Relaxed structures: MoSi2

In MoSi2, every Mo atom was replaced by V, Ta or W. Each began in the structure of MoSi2, and the atoms and the lattice relaxed within its symmetry.

MoSi2 (Pnma), relaxed in r2SCAN (VASP):
{"group": "Pnma", "cell": {"a": 6.052, "b": 3.335, "c": 8.38}, "sites": [["Mo", "4c", 0.2487, 0.25, 0.826], ["Si", "4c", 0.0671, 0.75, 0.6211], ["Si", "4c", 0.135, 0.75, 0.0372]]}

MoSi2 (Pnma), relaxed in PBEsol (VASP):
{"group": "Pnma", "cell": {"a": 6.038, "b": 3.321, "c": 8.356}, "sites": [["Mo", "4c", 0.2484, 0.25, 0.8259], ["Si", "4c", 0.0663, 0.75, 0.6226], ["Si", "4c", 0.1352, 0.75, 0.0379]]}

MoSi2 (Pnma), relaxed in LDA (our DFT code):
{"group": "Pnma", "cell": {"a": 6.001, "b": 3.302, "c": 8.306}, "sites": [["Mo", "4c", 0.2484, 0.25, 0.826], ["Si", "4c", 0.0664, 0.75, 0.623], ["Si", "4c", 0.1352, 0.75, 0.0379]]}

MoSi2 (Pnma), relaxed in MS0 (VASP):
{"group": "Pnma", "cell": {"a": 6.058, "b": 3.334, "c": 8.364}, "sites": [["Mo", "4c", 0.2492, 0.25, 0.8255], ["Si", "4c", 0.0665, 0.75, 0.623], ["Si", "4c", 0.1335, 0.75, 0.0369]]}

VSi2 (Pnma), relaxed in r2SCAN (VASP):
{"group": "Pnma", "cell": {"a": 5.993, "b": 3.232, "c": 8.307}, "sites": [["Si", "4c", 0.0702, 0.75, 0.6197], ["Si", "4c", 0.1357, 0.75, 0.0423], ["V", "4c", 0.2435, 0.25, 0.8242]]}

VSi2 (Pnma), relaxed in PBEsol (VASP):
{"group": "Pnma", "cell": {"a": 5.987, "b": 3.213, "c": 8.286}, "sites": [["Si", "4c", 0.0679, 0.75, 0.6221], ["Si", "4c", 0.1359, 0.75, 0.0433], ["V", "4c", 0.2437, 0.25, 0.8246]]}

VSi2 (Pnma), relaxed in LDA (our DFT code):
{"group": "Pnma", "cell": {"a": 5.943, "b": 3.19, "c": 8.225}, "sites": [["Si", "4c", 0.0678, 0.75, 0.6228], ["Si", "4c", 0.1361, 0.75, 0.0434], ["V", "4c", 0.2436, 0.25, 0.8247]]}

VSi2 (Pnma), relaxed in MS0 (VASP):
{"group": "Pnma", "cell": {"a": 6.007, "b": 3.231, "c": 8.327}, "sites": [["Si", "4c", 0.0704, 0.75, 0.6224], ["Si", "4c", 0.1346, 0.75, 0.0422], ["V", "4c", 0.2438, 0.25, 0.8235]]}

TaSi2 (Pnma), relaxed in LDA (our DFT code):
{"group": "Pnma", "cell": {"a": 6.177, "b": 3.287, "c": 8.742}, "sites": [["Si", "4c", 0.0808, 0.75, 0.6135], ["Si", "4c", 0.1308, 0.75, 0.0409], ["Ta", "4c", 0.2488, 0.25, 0.8221]]}

TaSi2 (Pnma), relaxed in MS0 (VASP):
{"group": "Pnma", "cell": {"a": 6.228, "b": 3.318, "c": 8.785}, "sites": [["Si", "4c", 0.0819, 0.75, 0.6138], ["Si", "4c", 0.129, 0.75, 0.0404], ["Ta", "4c", 0.2498, 0.25, 0.8225]]}

WSi2 (Pnma), relaxed in r2SCAN (VASP):
{"group": "Pnma", "cell": {"a": 6.072, "b": 3.342, "c": 8.355}, "sites": [["Si", "4c", 0.0688, 0.75, 0.6211], ["Si", "4c", 0.1333, 0.75, 0.0371], ["W", "4c", 0.2495, 0.25, 0.8261]]}

WSi2 (Pnma), relaxed in PBEsol (VASP):
{"group": "Pnma", "cell": {"a": 6.062, "b": 3.331, "c": 8.345}, "sites": [["Si", "4c", 0.0681, 0.75, 0.622], ["Si", "4c", 0.1335, 0.75, 0.0376], ["W", "4c", 0.2494, 0.25, 0.8259]]}

WSi2 (Pnma), relaxed in LDA (our DFT code):
{"group": "Pnma", "cell": {"a": 6.025, "b": 3.311, "c": 8.296}, "sites": [["Si", "4c", 0.0682, 0.75, 0.6224], ["Si", "4c", 0.1335, 0.75, 0.0376], ["W", "4c", 0.2493, 0.25, 0.826]]}

WSi2 (Pnma), relaxed in MS0 (VASP):
{"group": "Pnma", "cell": {"a": 6.071, "b": 3.34, "c": 8.327}, "sites": [["Si", "4c", 0.0679, 0.75, 0.6227], ["Si", "4c", 0.1317, 0.75, 0.0368], ["W", "4c", 0.2499, 0.75, 0.3256]]}

TaSi2 (Pnma), held on the lattice of MoSi2, relaxed in r2SCAN (VASP):
{"group": "Pnma", "cell": {"a": 6.052, "b": 3.336, "c": 8.38}, "sites": [["Si", "4c", 0.0808, 0.75, 0.6112], ["Si", "4c", 0.1311, 0.75, 0.0368], ["Ta", "4c", 0.2485, 0.25, 0.8202]]}

TaSi2 (Pnma), held on the lattice of MoSi2, relaxed in PBEsol (VASP):
{"group": "Pnma", "cell": {"a": 6.038, "b": 3.321, "c": 8.356}, "sites": [["Si", "4c", 0.0792, 0.75, 0.6126], ["Si", "4c", 0.1313, 0.75, 0.037], ["Ta", "4c", 0.2488, 0.25, 0.8204]]}

TaSi2 (Pnma), held on the lattice of MoSi2, relaxed in LDA (our DFT code):
{"group": "Pnma", "cell": {"a": 6.001, "b": 3.303, "c": 8.306}, "sites": [["Si", "4c", 0.0796, 0.75, 0.6132], ["Si", "4c", 0.1314, 0.75, 0.0372], ["Ta", "4c", 0.249, 0.25, 0.8206]]}

TaSi2 (Pnma), held on the lattice of MoSi2, relaxed in MS0 (VASP):
{"group": "Pnma", "cell": {"a": 6.058, "b": 3.334, "c": 8.364}, "sites": [["Si", "4c", 0.0806, 0.75, 0.6135], ["Si", "4c", 0.1295, 0.75, 0.0368], ["Ta", "4c", 0.2496, 0.25, 0.8207]]}
